Computed properties of SrAu4Bi4 (I4/m)

SrAu4Bi4 was derived from CaAu4Bi4 (I4/m) by replacing Ca by Sr.

Method
Our DFT code relaxed the cell in PBEsol, with our DFT code's soft PAW datasets, plane waves to 420 eV, Gaussian smearing of 0.1 eV. A copy was also relaxed with the hybrid HSE06 (our DFT code), the machine-learned potential PET-OMat-S and r2SCAN (our DFT code).

Computing times, on virtual CPUs of a shared AMD EPYC server
Method | k-points | One run
PBEsol (our DFT code) | 7×7×7 | 65 s on 1 CPU
rMS-RPBEl (VASP) | 7×7×7 | not given
r2SCAN (our DFT code) | 7×7×7 | 62 s on 1 CPU
HSE06 (our DFT code) | 7×7×7 | 38 s on 16 CPUs
HSEsol (our DFT code) | 7×7×7 | 36 s on 16 CPUs
PET-OMat-S | n/a | under 1 s on 1 CPU
One run is the wall time to compute the 9-atom cell from scratch, at fixed geometry with those k-points, plus any analysis of its bands, orbitals and charges, which differs between methods.

HSE06 tends to make a metal's bands too wide and its moments too large, so a GGA is often nearer to measurement. The density of states is a broadened average over interpolated bands, and can be 20% or more from the value at the Fermi level itself.

Structure
{"space_group": "I4/m (No. 87)", "abc_angstrom": [9.739, 9.739, 5.024], "angles": [90, 90, 90], "sites": [["Sr", "2a", 0, 0, 0], ["Au", "8h", 0.3068, 0.4217, 0], ["Bi", "8h", 0.3468, 0.1337, 0]]}

Properties
Property | PBEsol | HSE06 | PET-OMat-S | r2SCAN
Formation energy (eV/atom) | −0.248 | −0.239 | −0.248 | −0.248
Volume per atom (Å³) | 26.47 | 27.52 | 28.33 | 27.59
Bulk modulus (GPa) | 54 | n/a | 36 | 46
Density of states at E_F (states/eV per atom) | 0.32 | 0.29 | n/a | 0.34
Shear modulus (GPa) | 12 | n/a | 6 | 11
Debye temperature from elasticity (K) | 112 | n/a | 82 | 109
Highest phonon at Γ (cm⁻¹) | 147 | n/a | 135 | 143

It has no band gap in PBEsol. It has none in HSE06 or HSEsol either.

Stability
At 0 K, PBEsol finds no imaginary vibration at the zone centre.